Relaxed structures: ScRu

The amount of Zr in ScRu was varied, by putting it in place of one Sc atom in cells of 32, 16 and 8 atoms. In each cell the atoms and the lattice relaxed.

Zr substituting for Sc in ScRu (Pm-3m), 6.25% Zr, relaxed in r2SCAN (our DFT code):
{"group": "Fm-3m", "cell": {"a": 12.788}, "sites": [["Ru", "32f", 0.1243, 0.1243, 0.3757], ["Ru", "32f", 0.1253, 0.1253, 0.1253], ["Sc", "4a", 0, 0, 0], ["Sc", "8c", 0.25, 0.25, 0.25], ["Sc", "24d", 0, 0.25, 0.25], ["Sc", "24e", 0, 0, 0.2481], ["Zr", "4b", 0, 0, 0.5]]}

Zr substituting for Sc in ScRu (Pm-3m), 6.25% Zr, relaxed in PBEsol (our DFT code):
{"group": "Fm-3m", "cell": {"a": 12.682}, "sites": [["Ru", "32f", 0.1244, 0.1244, 0.3756], ["Ru", "32f", 0.1253, 0.1253, 0.1253], ["Sc", "4a", 0, 0, 0], ["Sc", "8c", 0.25, 0.25, 0.25], ["Sc", "24d", 0, 0.25, 0.25], ["Sc", "24e", 0, 0, 0.248], ["Zr", "4b", 0, 0, 0.5]]}

Zr substituting for Sc in ScRu (Pm-3m), 12.5% Zr, relaxed in r2SCAN (our DFT code):
{"group": "Pm-3m", "cell": {"a": 6.402}, "sites": [["Ru", "8g", 0.2491, 0.2491, 0.2491], ["Sc", "1b", 0.5, 0.5, 0.5], ["Sc", "3c", 0, 0.5, 0.5], ["Sc", "3d", 0, 0, 0.5], ["Zr", "1a", 0, 0, 0]]}

Zr substituting for Sc in ScRu (Pm-3m), 12.5% Zr, relaxed in PBEsol (our DFT code):
{"group": "Pm-3m", "cell": {"a": 6.348}, "sites": [["Ru", "8g", 0.2492, 0.2492, 0.2492], ["Sc", "1b", 0.5, 0.5, 0.5], ["Sc", "3c", 0, 0.5, 0.5], ["Sc", "3d", 0, 0, 0.5], ["Zr", "1a", 0, 0, 0]]}

Zr substituting for Sc in ScRu (Pm-3m), 25% Zr, relaxed in r2SCAN (our DFT code):
{"group": "Im-3m", "cell": {"a": 6.415}, "sites": [["Ru", "8c", 0.25, 0.25, 0.25], ["Sc", "6b", 0, 0, 0.5], ["Zr", "2a", 0, 0, 0]]}

Zr substituting for Sc in ScRu (Pm-3m), 25% Zr, relaxed in PBEsol (our DFT code):
{"group": "Im-3m", "cell": {"a": 6.362}, "sites": [["Ru", "8c", 0.25, 0.25, 0.25], ["Sc", "6b", 0, 0, 0.5], ["Zr", "2a", 0, 0, 0]]}

Zr substituting for Sc in ScRu (Pm-3m), 25% Zr, relaxed in RPBE (SIESTA):
{"group": "Im-3m", "cell": {"a": 6.5}, "sites": [["Ru", "8c", 0.25, 0.25, 0.25], ["Sc", "6b", 0, 0, 0.5], ["Zr", "2a", 0, 0, 0]]}
